Crystal record: Ti2RhNiRu2Al2 (P-4m2)

Ti2RhNiRu2Al2 was derived from Ti2RhNiCu2Al2 (P-4m2) by replacing Cu by Ru.

How was it computed?
r2SCAN: meta-GGA DFT, gave the structure
PBEsol: plane-wave DFT, relaxed for itself
PET-OMat-S: machine-learned potential, relaxed for itself

Computing times, on virtual CPUs of a shared AMD EPYC server
Method | k-points | One run
r2SCAN | 8×8×6 | 67 s on 1 CPU
PBEsol | 8×8×6 | 42 s on 1 CPU
r2SCAN+rVV10 | 8×8×6 | 48 s on 1 CPU
PET-OMat-S | n/a | under 1 s on 1 CPU
One run is the wall time to compute the 8-atom cell from scratch, at fixed geometry with those k-points, plus any analysis of its bands, orbitals and charges, which differs between methods.

The properties listed below are for a state with no moment on Ni. The density of states is a broadened average over interpolated bands, and can be 20% or more from the value at the Fermi level itself.

Where are the atoms?
data_Ti2RhNiRu2Al2
_symmetry_space_group_name_H-M 'P-4m2'
_symmetry_Int_Tables_number 115
_cell_length_a 4.248
_cell_length_b 4.248
_cell_length_c 6.001
_cell_angle_alpha 90
_cell_angle_beta 90
_cell_angle_gamma 90
loop_
_atom_site_label
_atom_site_fract_x
_atom_site_fract_y
_atom_site_fract_z
Al1 0.5 0 0.2459
Ti1 0 0.5 0.2468
Ni1 0 0 0
Ru1 0.5 0.5 0
Ru2 0 0 0.5
Rh1 0.5 0.5 0.5

What does the calculation predict?
Property | Method and value
Formation energy (eV/atom) | r2SCAN gives −0.895, PBEsol gives −0.817, PET-OMat-S gives −0.817
Volume per atom (Å³) | r2SCAN gives 13.53, PBEsol gives 13.37, PET-OMat-S gives 13.79
Bulk modulus (GPa) | PBEsol gives 215, PET-OMat-S gives 194
Density of states at E_F (states/eV per atom) | r2SCAN gives 0.36, PBEsol gives 0.38
Shear modulus (GPa) | PBEsol gives 99, PET-OMat-S gives 89
Debye temperature from elasticity (K) | PBEsol gives 495, PET-OMat-S gives 471
Highest phonon at Γ (cm⁻¹) | r2SCAN gives 404, PBEsol gives 398, PET-OMat-S gives 385

It has no band gap in r2SCAN, and the states at the Fermi level are mainly Ni d, Ti d and Ru d.

What is known of its stability?
At 0 K, r2SCAN finds no imaginary vibration at the zone centre.